Relaxed structures: C8H18As2O4

Hydrostatic pressure was applied to C8H18As2O4. The atoms and the lattice relaxed at each pressure.

C8H18As2O4 (C2/m), relaxed in HSE06+D3 (VASP) (doubtful: two programs disagree under rVV10):
{"group": "C2/m", "cell": {"a": 13.06, "b": 6.926, "c": 8.079, "beta": 110.56}, "sites": [["As", "4i", 0.1226, 0.5, 0.4341], ["C", "4i", 0.1373, 0, 0.014], ["C", "4i", 0.231, 0, 0.9482], ["C", "8j", 0.0254, 0.2827, 0.4289], ["H", "4i", 0.0594, 0, 0.9054], ["H", "4i", 0.184, 0.5, 0.632], ["H", "4i", 0.2369, 0.5, 0.2656], ["H", "8j", 0.037, 0.2847, 0.7029], ["H", "8j", 0.075, 0.1531, 0.4396], ["H", "8j", 0.1429, 0.1278, 0.0956], ["O", "4i", 0.1733, 0.5, 0.9569], ["O", "4i", 0.1989, 0, 0.7725]]}

C8H18As2O4 (C2/m), relaxed in r2SCAN+D4 (our DFT code):
{"group": "C2/m", "cell": {"a": 13.034, "b": 6.899, "c": 8.073, "beta": 111.18}, "sites": [["As", "4i", 0.124, 0.5, 0.4366], ["C", "4i", 0.1364, 0, 0.0128], ["C", "4i", 0.2302, 0, 0.947], ["C", "8j", 0.0252, 0.282, 0.4287], ["H", "4i", 0.0576, 0, 0.9037], ["H", "4i", 0.1837, 0.5, 0.6362], ["H", "4i", 0.239, 0.5, 0.2671], ["H", "8j", 0.0381, 0.2852, 0.704], ["H", "8j", 0.0745, 0.1514, 0.4393], ["H", "8j", 0.1428, 0.1281, 0.0951], ["O", "4i", 0.1734, 0.5, 0.958], ["O", "4i", 0.1962, 0, 0.7695]]}

C8H18As2O4 (C2/m), at 1 GPa, relaxed in HSE06+D3 (VASP):
{"group": "C2/m", "cell": {"a": 12.847, "b": 6.713, "c": 7.797, "beta": 110.35}, "sites": [["As", "4i", 0.1249, 0.5, 0.434], ["C", "4i", 0.1375, 0, 0.0268], ["C", "4i", 0.2309, 0, 0.9542], ["C", "8j", 0.0258, 0.277, 0.4264], ["H", "4i", 0.0581, 0, 0.916], ["H", "4i", 0.1854, 0.5, 0.6385], ["H", "4i", 0.2396, 0.5, 0.2698], ["H", "8j", 0.0372, 0.2803, 0.7099], ["H", "8j", 0.0759, 0.1433, 0.4368], ["H", "8j", 0.1438, 0.132, 0.1114], ["O", "4i", 0.1712, 0.5, 0.9514], ["O", "4i", 0.196, 0, 0.7726]]}

C8H18As2O4 (C2/m), at 1 GPa, relaxed in rVV10 (our DFT code):
{"group": "C2/m", "cell": {"a": 12.872, "b": 6.688, "c": 7.766, "beta": 111.23}, "sites": [["As", "4i", 0.1263, 0.5, 0.4325], ["C", "4i", 0.1378, 0, 0.0318], ["C", "4i", 0.2313, 0, 0.9584], ["C", "8j", 0.025, 0.2728, 0.4248], ["H", "4i", 0.057, 0, 0.9188], ["H", "4i", 0.187, 0.5, 0.6425], ["H", "4i", 0.2408, 0.5, 0.2695], ["H", "8j", 0.0397, 0.2767, 0.7135], ["H", "8j", 0.0757, 0.1383, 0.4356], ["H", "8j", 0.1447, 0.1332, 0.118], ["O", "4i", 0.1691, 0.5, 0.9462], ["O", "4i", 0.1935, 0, 0.7719]]}

C8H18As2O4 (C2/m), at 1 GPa, relaxed in r2SCAN+D3(BJ) (our DFT code):
{"group": "C2/m", "cell": {"a": 12.76, "b": 6.663, "c": 7.744, "beta": 110.94}, "sites": [["As", "4i", 0.1272, 0.5, 0.4369], ["C", "4i", 0.1367, 0, 0.0274], ["C", "4i", 0.2304, 0, 0.9541], ["C", "8j", 0.026, 0.2755, 0.426], ["H", "4i", 0.0561, 0, 0.9152], ["H", "4i", 0.1858, 0.5, 0.6442], ["H", "4i", 0.2415, 0.5, 0.2721], ["H", "8j", 0.0378, 0.2797, 0.7121], ["H", "8j", 0.0764, 0.1408, 0.4372], ["H", "8j", 0.1435, 0.1327, 0.1131], ["O", "4i", 0.1704, 0.5, 0.9514], ["O", "4i", 0.1933, 0, 0.7699]]}

C8H18As2O4 (C2/m), at 1 GPa, relaxed in r2SCAN+D4 (our DFT code):
{"group": "C2/m", "cell": {"a": 12.764, "b": 6.683, "c": 7.779, "beta": 110.99}, "sites": [["As", "4i", 0.127, 0.5, 0.4368], ["C", "4i", 0.1368, 0, 0.0264], ["C", "4i", 0.2307, 0, 0.9538], ["C", "8j", 0.026, 0.276, 0.4264], ["H", "4i", 0.0562, 0, 0.9145], ["H", "4i", 0.1862, 0.5, 0.6432], ["H", "4i", 0.2412, 0.5, 0.2716], ["H", "8j", 0.0379, 0.2799, 0.7113], ["H", "8j", 0.0764, 0.1416, 0.4376], ["H", "8j", 0.1437, 0.1323, 0.1118], ["O", "4i", 0.1702, 0.5, 0.9517], ["O", "4i", 0.1936, 0, 0.7701]]}

C8H18As2O4 (C2/m), at 2 GPa, relaxed in HSE06+D3 (VASP):
{"group": "C2/m", "cell": {"a": 12.676, "b": 6.586, "c": 7.621, "beta": 110.37}, "sites": [["As", "4i", 0.1267, 0.5, 0.4343], ["C", "4i", 0.1378, 0, 0.0347], ["C", "4i", 0.2311, 0, 0.9577], ["C", "8j", 0.0262, 0.2736, 0.4249], ["H", "4i", 0.0571, 0, 0.922], ["H", "4i", 0.1868, 0.5, 0.6433], ["H", "4i", 0.2413, 0.5, 0.2732], ["H", "8j", 0.0374, 0.2776, 0.7146], ["H", "8j", 0.0769, 0.1377, 0.4354], ["H", "8j", 0.1444, 0.1346, 0.1212], ["O", "4i", 0.1691, 0.5, 0.9483], ["O", "4i", 0.1939, 0, 0.7723]]}

C8H18As2O4 (C2/m), at 2 GPa, relaxed in rVV10 (our DFT code):
{"group": "C2/m", "cell": {"a": 12.73, "b": 6.577, "c": 7.591, "beta": 111.14}, "sites": [["As", "4i", 0.1278, 0.5, 0.4327], ["C", "4i", 0.1375, 0, 0.0379], ["C", "4i", 0.231, 0, 0.9604], ["C", "8j", 0.0253, 0.2702, 0.4232], ["H", "4i", 0.0559, 0, 0.9228], ["H", "4i", 0.1879, 0.5, 0.6469], ["H", "4i", 0.2427, 0.5, 0.274], ["H", "8j", 0.0397, 0.2749, 0.7182], ["H", "8j", 0.0765, 0.1337, 0.434], ["H", "8j", 0.1446, 0.1355, 0.126], ["O", "4i", 0.1679, 0.5, 0.9447], ["O", "4i", 0.1913, 0, 0.7702]]}

C8H18As2O4 (C2/m), at 2 GPa, relaxed in r2SCAN+D3(BJ) (our DFT code):
{"group": "C2/m", "cell": {"a": 12.585, "b": 6.546, "c": 7.578, "beta": 110.88}, "sites": [["As", "4i", 0.1296, 0.5, 0.439], ["C", "4i", 0.1368, 0, 0.0335], ["C", "4i", 0.2305, 0, 0.9556], ["C", "8j", 0.0267, 0.2727, 0.4248], ["H", "4i", 0.0551, 0, 0.9194], ["H", "4i", 0.187, 0.5, 0.6505], ["H", "4i", 0.2437, 0.5, 0.2777], ["H", "8j", 0.0374, 0.2781, 0.7165], ["H", "8j", 0.0776, 0.1357, 0.4361], ["H", "8j", 0.1439, 0.1352, 0.1209], ["O", "4i", 0.1684, 0.5, 0.9508], ["O", "4i", 0.1909, 0, 0.7678]]}

C8H18As2O4 (C2/m), at 2 GPa, relaxed in r2SCAN+D4 (our DFT code):
{"group": "C2/m", "cell": {"a": 12.588, "b": 6.562, "c": 7.605, "beta": 110.92}, "sites": [["As", "4i", 0.1291, 0.5, 0.4379], ["C", "4i", 0.137, 0, 0.0332], ["C", "4i", 0.2309, 0, 0.9562], ["C", "8j", 0.0265, 0.2728, 0.425], ["H", "4i", 0.0553, 0, 0.9194], ["H", "4i", 0.1875, 0.5, 0.6486], ["H", "4i", 0.243, 0.5, 0.2762], ["H", "8j", 0.0377, 0.2776, 0.7158], ["H", "8j", 0.0777, 0.1364, 0.4364], ["H", "8j", 0.1441, 0.1349, 0.1205], ["O", "4i", 0.1681, 0.5, 0.95], ["O", "4i", 0.1915, 0, 0.7689]]}

C8H18As2O4 (C2/m), at 4 GPa, relaxed in HSE06+D3 (VASP):
{"group": "C2/m", "cell": {"a": 12.294, "b": 6.426, "c": 7.465, "beta": 110.77}, "sites": [["As", "4i", 0.1294, 0.5, 0.4334], ["C", "4i", 0.1382, 0, 0.044], ["C", "4i", 0.2336, 0, 0.9648], ["C", "8j", 0.027, 0.2686, 0.4238], ["H", "4i", 0.0554, 0, 0.9273], ["H", "4i", 0.1933, 0.5, 0.6461], ["H", "4i", 0.241, 0.5, 0.2731], ["H", "8j", 0.0385, 0.2712, 0.7193], ["H", "8j", 0.0806, 0.1313, 0.4363], ["H", "8j", 0.1446, 0.138, 0.1319], ["O", "4i", 0.1627, 0.5, 0.9412], ["O", "4i", 0.193, 0, 0.7757]]}

C8H18As2O4 (C2/m), at 4 GPa, relaxed in rVV10 (our DFT code):
{"group": "C2/m", "cell": {"a": 12.401, "b": 6.438, "c": 7.435, "beta": 111.35}, "sites": [["As", "4i", 0.1307, 0.5, 0.4332], ["C", "4i", 0.1374, 0, 0.0447], ["C", "4i", 0.2326, 0, 0.9649], ["C", "8j", 0.0263, 0.2663, 0.4224], ["H", "4i", 0.0541, 0, 0.9258], ["H", "4i", 0.1927, 0.5, 0.6511], ["H", "4i", 0.243, 0.5, 0.2761], ["H", "8j", 0.0399, 0.2701, 0.7227], ["H", "8j", 0.0799, 0.1286, 0.4348], ["H", "8j", 0.1439, 0.1386, 0.1341], ["O", "4i", 0.163, 0.5, 0.9403], ["O", "4i", 0.19, 0, 0.7713]]}

C8H18As2O4 (C2/m), at 4 GPa, relaxed in r2SCAN+D3(BJ) (our DFT code):
{"group": "C2/m", "cell": {"a": 12.363, "b": 6.39, "c": 7.328, "beta": 110.55}, "sites": [["As", "4i", 0.1323, 0.5, 0.4406], ["C", "4i", 0.1377, 0, 0.0444], ["C", "4i", 0.2308, 0, 0.9587], ["C", "8j", 0.0273, 0.2689, 0.4224], ["H", "4i", 0.0548, 0, 0.9278], ["H", "4i", 0.187, 0.5, 0.6582], ["H", "4i", 0.247, 0.5, 0.2855], ["H", "8j", 0.0371, 0.276, 0.7233], ["H", "8j", 0.079, 0.1293, 0.4331], ["H", "8j", 0.1451, 0.1387, 0.1345], ["O", "4i", 0.1657, 0.5, 0.9505], ["O", "4i", 0.1875, 0, 0.7659]]}

C8H18As2O4 (C2/m), at 4 GPa, relaxed in r2SCAN+D4 (our DFT code):
{"group": "C2/m", "cell": {"a": 12.345, "b": 6.406, "c": 7.378, "beta": 110.91}, "sites": [["As", "4i", 0.1321, 0.5, 0.4399], ["C", "4i", 0.1367, 0, 0.0406], ["C", "4i", 0.231, 0, 0.9583], ["C", "8j", 0.0271, 0.2692, 0.4229], ["H", "4i", 0.0537, 0, 0.9231], ["H", "4i", 0.1889, 0.5, 0.6566], ["H", "4i", 0.2456, 0.5, 0.2835], ["H", "8j", 0.038, 0.2761, 0.7222], ["H", "8j", 0.079, 0.13, 0.4337], ["H", "8j", 0.1437, 0.1383, 0.13], ["O", "4i", 0.1654, 0.5, 0.9488], ["O", "4i", 0.1884, 0, 0.7661]]}
